Relaxed structures from a DFT study of Sn on Ga's site in ZnInGaO4 (R3m)

They can include metastable forms and reference structures, such as a clean host or a free molecule. Learned potentials proposed many of the starting structures, and made any amorphous part.

A periodic cell (Ga8In9O36SnZn9, charge +1), relaxed in r2SCAN:
63
Lattice="-4.966 -8.6013 0 4.966 -8.6013 0 -1.6553 -4.7785 8.5883" pbc="T T T"
O 1.654 -12.426 0.481
O 0.001 -15.293 0.559
O -1.661 -12.429 0.557
O -3.306 -9.564 0.555
O -0.002 -9.556 0.557
O 3.308 -9.56 0.559
O -1.653 -6.698 0.564
O 1.653 -6.694 0.555
O 0.004 -3.827 0.563
O 0.008 -17.209 2.508
Ga -0.031 -15.324 2.525
O 1.659 -14.418 2.502
O -1.657 -14.34 2.505
Ga -1.697 -12.44 2.524
Sn 1.655 -12.426 2.513
O -3.307 -11.465 2.516
O -0.068 -11.43 2.489
O 3.382 -11.432 2.499
Ga -3.307 -9.561 2.519
Ga -0.009 -9.515 2.524
Ga 3.322 -9.515 2.526
O -1.658 -8.608 2.517
O 1.657 -8.599 2.508
Ga -1.617 -6.725 2.528
Ga 1.656 -6.692 2.522
O 0.007 -5.739 2.507
Ga 0.048 -3.84 2.527
O -1.66 -18.172 4.471
O -3.312 -15.292 4.47
O 0.007 -15.282 4.471
O -4.98 -12.426 4.473
O -1.638 -12.422 4.471
O 1.651 -12.423 4.526
O -3.312 -9.558 4.466
O 0.005 -9.576 4.471
O -1.662 -6.68 4.474
In 0 -17.203 5.529
In -1.658 -14.332 5.536
In -3.309 -11.467 5.53
In -1.656 -8.605 5.53
In 1.651 -8.603 5.535
In -0.001 -5.734 5.547
In 1.654 -14.359 5.597
In -0.025 -11.455 5.615
In 3.329 -11.457 5.598
O -1.657 -16.247 6.587
O -3.313 -13.373 6.597
O -0.003 -13.383 6.616
O -4.953 -10.503 6.6
O -1.678 -10.501 6.619
O 1.655 -10.51 6.617
O -3.313 -7.662 6.601
O -0.007 -7.648 6.597
O -1.661 -4.776 6.619
Zn -1.713 -16.22 8.529
Zn -4.959 -10.573 8.538
Zn -3.259 -7.625 8.538
Zn -3.313 -13.384 8.559
Zn -0.003 -13.381 8.583
Zn -1.656 -10.517 8.582
Zn 1.651 -10.518 8.584
Zn -0.002 -7.648 8.559
Zn -1.649 -4.786 8.585

A periodic cell (Ga24In25O100SnZn25, charge +1), relaxed in r2SCAN:
175
Lattice="-8.2766 -4.7785 8.5883 0 9.557 8.5883 -8.2766 4.7785 -8.5883" pbc="T T T"
Ga -9.93 3.823 -6.067
Ga -6.622 3.823 -6.068
O -8.276 4.778 -6.077
Ga -8.276 6.688 -6.067
O -9.933 3.823 -4.117
O -6.621 3.823 -4.118
O -8.277 6.69 -4.117
In -9.936 1.91 -3.051
In -6.618 1.911 -3.052
In -11.59 4.775 -3.051
In -8.277 4.778 -3.061
In -4.964 4.776 -3.051
In -9.931 7.649 -3.051
In -6.623 7.65 -3.051
In -13.244 1.911 -3.037
In -3.31 1.911 -3.037
In -8.277 10.514 -3.037
O -11.584 2.869 -1.982
O -8.277 2.866 -1.996
O -4.971 2.869 -1.982
O -9.933 5.735 -1.995
O -6.621 5.735 -1.996
O -8.277 8.597 -1.982
Zn -8.276 2.799 -0.058
Zn -9.992 5.769 -0.057
Zn -6.563 5.767 -0.058
Zn -11.595 2.862 -0.02
Zn -4.957 2.862 -0.02
Zn -8.276 8.61 -0.02
O -8.275 4.777 0.485
O -13.243 1.911 0.556
O -9.937 1.909 0.562
O -6.616 1.908 0.562
O -3.309 1.91 0.557
O -11.593 4.775 0.561
O -4.961 4.775 0.562
O -9.932 7.652 0.561
O -6.621 7.651 0.562
O -8.277 10.513 0.556
Ga -11.595 -0.964 2.526
Ga -8.276 -0.965 2.529
Ga -4.957 -0.964 2.526
O -13.243 -0.002 2.51
O -9.937 -0.021 2.51
O -6.614 -0.022 2.511
O -3.308 -0.002 2.511
Ga -13.251 1.905 2.523
Ga -9.97 1.864 2.532
Ga -6.581 1.863 2.532
Ga -3.3 1.905 2.524
O -8.275 2.785 2.5
O -14.898 2.866 2.51
O -11.59 2.864 2.508
O -4.96 2.863 2.508
O -1.653 2.866 2.511
Ga -14.908 4.774 2.526
Ga -11.646 4.768 2.532
Sn -8.275 4.777 2.513
Ga -4.905 4.768 2.532
Ga -1.644 4.775 2.526
O -13.262 5.739 2.51
O -3.289 5.739 2.511
O -10.001 5.774 2.494
O -6.55 5.774 2.499
Ga -13.249 7.649 2.529
Ga -3.302 7.649 2.529
Ga -9.952 7.702 2.532
Ga -6.599 7.702 2.532
O -11.601 8.615 2.511
O -8.276 8.605 2.508
O -4.95 8.616 2.51
Ga -11.589 10.523 2.526
Ga -8.276 10.523 2.523
Ga -4.963 10.523 2.526
O -9.931 11.469 2.51
O -6.621 11.47 2.51
O -11.588 -0.957 4.476
O -8.277 -0.954 4.478
O -4.966 -0.958 4.476
O -13.239 1.914 4.473
O -9.925 1.917 4.478
O -6.628 1.917 4.479
O -3.314 1.913 4.473
O -14.899 4.779 4.476
O -11.578 4.782 4.478
O -8.277 4.779 4.52
O -4.975 4.782 4.478
O -1.654 4.779 4.476
O -13.241 7.645 4.477
O -9.931 7.635 4.478
O -6.623 7.636 4.478
O -3.313 7.645 4.477
O -11.589 10.513 4.476
O -8.277 10.508 4.473
O -4.966 10.514 4.476
In -8.277 -2.871 5.55
In -9.935 -0.008 5.551
In -6.619 -0.009 5.551
In -8.277 2.837 5.608
In -11.589 2.867 5.552
In -4.964 2.866 5.553
In -13.251 5.736 5.551
In -9.958 5.749 5.611
In -6.596 5.749 5.609
In -3.302 5.736 5.551
In -14.901 8.603 5.55
In -11.593 8.607 5.551
In -8.278 8.603 5.552
In -4.961 8.608 5.551
In -1.653 8.603 5.55
O -9.933 -1.914 6.609
O -6.622 -1.914 6.609
O -8.277 0.936 6.623
O -11.587 0.957 6.607
O -4.967 0.956 6.608
O -13.242 3.823 6.607
O -9.93 3.824 6.62
O -6.625 3.824 6.62
O -3.312 3.823 6.607
O -14.9 6.691 6.608
O -11.605 6.7 6.623
O -8.277 6.687 6.62
O -4.95 6.699 6.623
O -1.654 6.691 6.609
O -13.245 9.558 6.608
O -9.932 9.556 6.607
O -6.623 9.556 6.607
O -3.309 9.558 6.609
Zn -9.929 -1.916 8.576
Zn -6.623 -1.915 8.576
Zn -8.276 0.946 8.592
Zn -11.575 0.956 8.574
Zn -4.978 0.956 8.574
Zn -13.236 3.833 8.574
Zn -9.933 3.82 8.595
Zn -6.619 3.821 8.594
Zn -3.317 3.833 8.574
Zn -14.9 6.694 8.575
Zn -11.595 6.694 8.593
Zn -8.276 6.692 8.595
Zn -4.958 6.694 8.592
Zn -1.653 6.694 8.576
Zn -9.937 9.546 8.574
Zn -6.616 9.546 8.574
Zn -13.247 9.557 8.575
Zn -3.306 9.556 8.576
O -8.276 -2.869 9.143
O -9.932 -0.006 9.145
O -6.62 -0.006 9.145
O -11.592 2.864 9.147
O -8.276 2.862 9.142
O -4.961 2.864 9.146
O -13.249 5.737 9.145
O -9.935 5.736 9.142
O -6.617 5.736 9.142
O -3.305 5.737 9.145
O -14.899 8.602 9.142
O -11.592 8.605 9.145
O -8.276 8.607 9.147
O -4.961 8.605 9.145
O -1.654 8.602 9.143
O -8.275 0.956 11.095
Ga -8.276 2.866 11.116
O -9.928 3.823 11.092
O -6.622 3.823 11.092
Ga -9.931 5.734 11.116
Ga -6.62 5.733 11.116
O -11.585 6.689 11.094
O -8.275 6.686 11.091
O -4.966 6.688 11.095
O -8.277 2.866 13.064
O -9.934 5.735 13.064
O -6.621 5.735 13.064
O -8.277 4.778 15.196
Zn -8.277 4.779 17.163

A periodic cell (Ga8In9O36SnZn9, net moment 1 μB), relaxed in HSE06:
63
Lattice="-4.966 -8.6013 0 4.966 -8.6013 0 -1.6553 -4.7785 8.5883" pbc="T T T"
O 1.66 -12.426 0.476
O 0.002 -15.291 0.556
O -1.658 -12.426 0.555
O -3.302 -9.563 0.559
O 0.001 -9.553 0.556
O 3.311 -9.557 0.556
O -1.647 -6.697 0.56
O 1.657 -6.691 0.551
O 0.011 -3.827 0.559
O 0.01 -17.207 2.506
Ga -0.027 -15.321 2.526
O 1.661 -14.421 2.5
O -1.658 -14.34 2.505
Ga -1.692 -12.437 2.524
Sn 1.661 -12.424 2.509
O -3.306 -11.466 2.521
O -0.069 -11.427 2.488
O 3.39 -11.427 2.499
Ga -3.303 -9.559 2.522
Ga -0.005 -9.516 2.524
Ga 3.323 -9.516 2.526
O -1.654 -8.604 2.521
O 1.66 -8.595 2.508
Ga -1.616 -6.72 2.527
Ga 1.658 -6.691 2.52
O 0.012 -5.739 2.506
Ga 0.047 -3.839 2.527
O -1.653 -18.167 4.473
O -3.306 -15.291 4.471
O 0.009 -15.286 4.473
O -4.971 -12.429 4.475
O -1.635 -12.424 4.474
O 1.659 -12.424 4.525
O -3.309 -9.557 4.467
O 0.011 -9.573 4.474
O -1.652 -6.681 4.475
In 0.005 -17.204 5.537
In -1.652 -14.334 5.539
In -3.304 -11.469 5.529
In -1.65 -8.604 5.529
In 1.657 -8.602 5.537
In 0.005 -5.735 5.548
In 1.661 -14.357 5.593
In -0.015 -11.457 5.61
In 3.333 -11.459 5.594
O -1.654 -16.245 6.578
O -3.307 -13.375 6.59
O 0.002 -13.384 6.605
O -4.949 -10.509 6.59
O -1.668 -10.503 6.603
O 1.662 -10.508 6.606
O -3.303 -7.659 6.59
O 0 -7.648 6.589
O -1.652 -4.779 6.61
Zn -1.704 -16.22 8.529
Zn -4.957 -10.569 8.537
Zn -3.257 -7.624 8.537
Zn -6.613 -13.384 8.581
Zn -3.31 -13.382 8.559
Zn -0.001 -13.379 8.576
Zn -1.654 -10.514 8.573
Zn 1.654 -10.513 8.578
Zn 0.002 -7.646 8.558

A periodic cell (Ga8In9O36SnZn9, net moment 1 μB), relaxed in DD-RSH-CAM:
63
Lattice="-4.966 -8.6013 0 4.966 -8.6013 0 -1.6553 -4.7785 8.5883" pbc="T T T"
O 1.66 -12.426 0.499
O 0.003 -15.291 0.567
O -1.656 -12.426 0.567
O -3.302 -9.562 0.571
O 0.002 -9.554 0.567
O 3.312 -9.558 0.567
O -1.648 -6.696 0.571
O 1.658 -6.691 0.562
O 0.009 -3.826 0.57
O 0.009 -17.206 2.505
Ga -0.025 -15.32 2.53
O 1.661 -14.412 2.499
O -1.657 -14.34 2.503
Ga -1.691 -12.435 2.528
Sn 1.66 -12.424 2.52
O -3.306 -11.466 2.52
O -0.062 -11.431 2.488
O 3.381 -11.432 2.498
Ga -3.303 -9.559 2.528
Ga -0.006 -9.518 2.529
Ga 3.324 -9.518 2.53
O -1.653 -8.604 2.52
O 1.66 -8.596 2.507
Ga -1.619 -6.72 2.531
Ga 1.658 -6.691 2.525
O 0.011 -5.738 2.504
Ga 0.045 -3.837 2.531
O -1.653 -18.166 4.473
O -3.306 -15.291 4.47
O 0.008 -15.287 4.473
O -4.97 -12.429 4.474
O -1.637 -12.425 4.473
O 1.66 -12.425 4.521
O -3.309 -9.557 4.469
O 0.01 -9.571 4.474
O -1.652 -6.681 4.474
In 0.005 -17.204 5.531
In -1.653 -14.334 5.531
In -3.304 -11.469 5.523
In -1.65 -8.604 5.522
In 1.657 -8.601 5.529
In 0.006 -5.736 5.539
In 1.66 -14.358 5.583
In -0.015 -11.458 5.598
In 3.334 -11.459 5.584
O -1.655 -16.245 6.568
O -3.307 -13.375 6.58
O 0.003 -13.384 6.594
O -4.951 -10.511 6.579
O -1.665 -10.505 6.591
O 1.661 -10.51 6.595
O -3.303 -7.656 6.579
O 0 -7.647 6.579
O -1.652 -4.779 6.599
Zn -1.701 -16.221 8.531
Zn -4.957 -10.566 8.538
Zn -3.259 -7.626 8.539
Zn -6.613 -13.384 8.584
Zn -3.309 -13.382 8.562
Zn 0 -13.379 8.579
Zn -1.654 -10.513 8.576
Zn 1.655 -10.512 8.581
Zn 0.003 -7.646 8.561

A periodic cell (Ga8In9O36SnZn9, charge +1), relaxed in HSE06:
63
Lattice="-4.966 -8.6013 0 4.966 -8.6013 0 -1.6553 -4.7785 8.5883" pbc="T T T"
O 1.654 -12.426 0.498
O -0.002 -15.291 0.565
O -1.659 -12.426 0.565
O -3.308 -9.561 0.565
O -0.002 -9.557 0.564
O 3.307 -9.56 0.565
O -1.653 -6.696 0.572
O 1.653 -6.692 0.561
O 0.004 -3.826 0.572
O 0.006 -17.208 2.515
Ga -0.03 -15.323 2.53
O 1.658 -14.408 2.507
O -1.656 -14.339 2.512
Ga -1.696 -12.438 2.529
Sn 1.655 -12.426 2.517
O -3.308 -11.467 2.526
O -0.058 -11.436 2.499
O 3.372 -11.437 2.506
Ga -3.308 -9.561 2.526
Ga -0.01 -9.518 2.529
Ga 3.322 -9.518 2.53
O -1.656 -8.607 2.526
O 1.657 -8.601 2.513
Ga -1.621 -6.724 2.534
Ga 1.656 -6.692 2.526
O 0.005 -5.739 2.514
Ga 0.045 -3.838 2.534
O -1.659 -18.173 4.473
O -3.311 -15.293 4.471
O 0.008 -15.284 4.473
O -4.979 -12.427 4.477
O -1.638 -12.423 4.475
O 1.653 -12.425 4.516
O -3.311 -9.559 4.47
O 0.006 -9.576 4.475
O -1.66 -6.681 4.477
In 0 -17.204 5.524
In -1.657 -14.334 5.53
In -3.308 -11.47 5.526
In -1.654 -8.605 5.526
In 1.651 -8.603 5.529
In 0.001 -5.736 5.541
In 1.654 -14.359 5.589
In -0.024 -11.457 5.605
In 3.329 -11.459 5.59
O -1.656 -16.247 6.574
O -3.312 -13.375 6.588
O -0.001 -13.382 6.601
O -4.954 -10.505 6.59
O -1.675 -10.502 6.604
O 1.656 -10.512 6.601
O -3.312 -7.662 6.59
O -0.005 -7.649 6.588
O -1.661 -4.776 6.604
Zn -1.711 -16.218 8.523
Zn -4.96 -10.573 8.536
Zn -3.259 -7.625 8.537
Zn -3.314 -13.382 8.559
Zn -0.005 -13.378 8.577
Zn -1.658 -10.514 8.578
Zn 1.649 -10.514 8.578
Zn -0.002 -7.646 8.559
Zn -1.652 -4.783 8.58

A periodic cell (Ga8In9O36SnZn9, atomic moments summing to 0.7 μB), relaxed in HSE06:
63
Lattice="-4.966 -8.6013 0 4.966 -8.6013 0 -1.6553 -4.7785 8.5883" pbc="T T T"
O 1.66 -12.427 0.475
O 0.003 -15.291 0.557
O -1.657 -12.426 0.557
O -3.302 -9.563 0.56
O 0.001 -9.553 0.558
O 3.311 -9.558 0.557
O -1.646 -6.697 0.562
O 1.658 -6.691 0.553
O 0.011 -3.827 0.562
O 0.009 -17.207 2.508
Ga -0.027 -15.321 2.526
O 1.661 -14.422 2.501
O -1.657 -14.34 2.506
Ga -1.693 -12.437 2.525
Sn 1.66 -12.424 2.509
O -3.306 -11.465 2.523
O -0.07 -11.426 2.489
O 3.391 -11.427 2.5
Ga -3.304 -9.559 2.523
Ga -0.006 -9.515 2.525
Ga 3.323 -9.516 2.527
O -1.654 -8.605 2.523
O 1.66 -8.595 2.51
Ga -1.616 -6.721 2.529
Ga 1.659 -6.691 2.522
O 0.012 -5.739 2.508
Ga 0.048 -3.839 2.528
O -1.654 -18.168 4.472
O -3.306 -15.291 4.47
O 0.01 -15.285 4.472
O -4.972 -12.429 4.475
O -1.635 -12.424 4.473
O 1.659 -12.425 4.526
O -3.31 -9.557 4.467
O 0.011 -9.574 4.474
O -1.653 -6.68 4.475
In 0.004 -17.203 5.535
In -1.653 -14.334 5.537
In -3.304 -11.468 5.528
In -1.65 -8.604 5.527
In 1.657 -8.602 5.535
In 0.005 -5.735 5.547
In 1.66 -14.357 5.593
In -0.015 -11.457 5.61
In 3.333 -11.459 5.594
O -1.654 -16.245 6.575
O -3.307 -13.374 6.588
O 0.001 -13.385 6.604
O -4.948 -10.508 6.587
O -1.669 -10.502 6.602
O 1.662 -10.507 6.605
O -3.304 -7.661 6.587
O 0 -7.648 6.587
O -1.652 -4.779 6.609
Zn -1.703 -16.22 8.527
Zn -4.956 -10.569 8.535
Zn -3.256 -7.625 8.535
Zn -6.613 -13.384 8.581
Zn -3.31 -13.382 8.558
Zn -0.001 -13.379 8.576
Zn -1.653 -10.514 8.573
Zn 1.654 -10.512 8.578
Zn 0.003 -7.646 8.557

A periodic cell (Ga8In9O36SnZn9, charge +1), relaxed in DD-RSH-CAM:
63
Lattice="-4.966 -8.6013 0 4.966 -8.6013 0 -1.6553 -4.7785 8.5883" pbc="T T T"
O 1.648 -12.423 0.516
O -0.013 -15.289 0.568
O -1.656 -12.426 0.577
O -3.299 -9.565 0.565
O -0.001 -9.562 0.577
O 3.3 -9.55 0.567
O -1.652 -6.698 0.573
O 1.648 -6.69 0.572
O 0.007 -3.828 0.572
O 0.007 -17.209 2.504
Ga -0.029 -15.325 2.527
O 1.659 -14.404 2.502
O -1.656 -14.34 2.515
Ga -1.695 -12.438 2.537
Sn 1.655 -12.426 2.524
O -3.308 -11.468 2.528
O -0.054 -11.439 2.505
O 3.369 -11.44 2.499
Ga -3.306 -9.561 2.522
Ga -0.009 -9.519 2.537
Ga 3.323 -9.518 2.527
O -1.655 -8.606 2.528
O 1.658 -8.602 2.517
Ga -1.621 -6.724 2.532
Ga 1.656 -6.692 2.533
O 0.005 -5.739 2.519
Ga 0.045 -3.839 2.531
O -1.655 -18.175 4.467
O -3.307 -15.295 4.469
O 0.012 -15.287 4.467
O -4.981 -12.423 4.473
O -1.639 -12.424 4.472
O 1.654 -12.425 4.512
O -3.315 -9.556 4.467
O 0.007 -9.575 4.473
O -1.664 -6.681 4.474
In 0 -17.204 5.522
In -1.654 -14.335 5.52
In -3.31 -11.468 5.522
In -1.656 -8.604 5.523
In 1.655 -8.605 5.52
In 0 -5.735 5.533
In 1.654 -14.36 5.589
In -0.023 -11.456 5.597
In 3.329 -11.457 5.589
O -1.654 -16.249 6.568
O -3.307 -13.377 6.573
O -0.001 -13.381 6.591
O -4.959 -10.503 6.589
O -1.67 -10.506 6.591
O 1.655 -10.513 6.592
O -3.316 -7.658 6.589
O -0.001 -7.651 6.573
O -1.664 -4.774 6.591
Zn -1.709 -16.221 8.537
Zn -3.293 -13.389 8.565
Zn -0.025 -13.369 8.583
Zn -4.975 -10.565 8.557
Zn -1.649 -10.522 8.58
Zn 1.631 -10.502 8.585
Zn 0.014 -7.657 8.565
Zn -3.272 -7.617 8.558
Zn -1.651 -4.783 8.582

A periodic cell (Ga8In9O36SnZn9, atomic moments summing to 0.7 μB), relaxed in DD-RSH-CAM:
63
Lattice="-4.966 -8.6013 0 4.966 -8.6013 0 -1.6553 -4.7785 8.5883" pbc="T T T"
O 1.651 -12.422 0.499
O -0.012 -15.289 0.56
O -1.656 -12.426 0.571
O -3.294 -9.565 0.563
O 0.003 -9.557 0.571
O 3.303 -9.547 0.559
O -1.645 -6.697 0.563
O 1.654 -6.69 0.563
O 0.013 -3.829 0.562
O 0.01 -17.207 2.494
Ga -0.025 -15.322 2.524
O 1.663 -14.416 2.492
O -1.656 -14.341 2.507
Ga -1.692 -12.437 2.535
Sn 1.658 -12.424 2.52
O -3.306 -11.467 2.525
O -0.066 -11.429 2.495
O 3.385 -11.433 2.491
Ga -3.302 -9.56 2.522
Ga -0.005 -9.517 2.535
Ga 3.327 -9.518 2.524
O -1.652 -8.603 2.525
O 1.662 -8.596 2.51
Ga -1.616 -6.721 2.528
Ga 1.66 -6.691 2.53
O 0.012 -5.739 2.51
Ga 0.048 -3.838 2.527
O -1.649 -18.171 4.467
O -3.302 -15.294 4.468
O 0.014 -15.288 4.466
O -4.974 -12.426 4.472
O -1.636 -12.426 4.472
O 1.661 -12.426 4.522
O -3.312 -9.554 4.467
O 0.013 -9.571 4.473
O -1.655 -6.679 4.473
In 0.003 -17.202 5.53
In -1.65 -14.337 5.525
In -3.304 -11.471 5.523
In -1.648 -8.602 5.523
In 1.661 -8.603 5.524
In 0.008 -5.736 5.537
In 1.661 -14.359 5.59
In -0.015 -11.457 5.598
In 3.336 -11.458 5.591
O -1.65 -16.247 6.572
O -3.302 -13.378 6.577
O 0.002 -13.385 6.591
O -4.95 -10.506 6.587
O -1.664 -10.506 6.587
O 1.663 -10.509 6.593
O -3.307 -7.658 6.587
O 0.005 -7.649 6.576
O -1.652 -4.778 6.595
Zn -1.705 -16.221 8.543
Zn -6.614 -13.383 8.581
Zn -3.29 -13.387 8.566
Zn -0.022 -13.369 8.579
Zn -4.972 -10.56 8.557
Zn -1.643 -10.522 8.575
Zn 1.634 -10.501 8.581
Zn 0.017 -7.656 8.565
Zn -3.272 -7.616 8.558
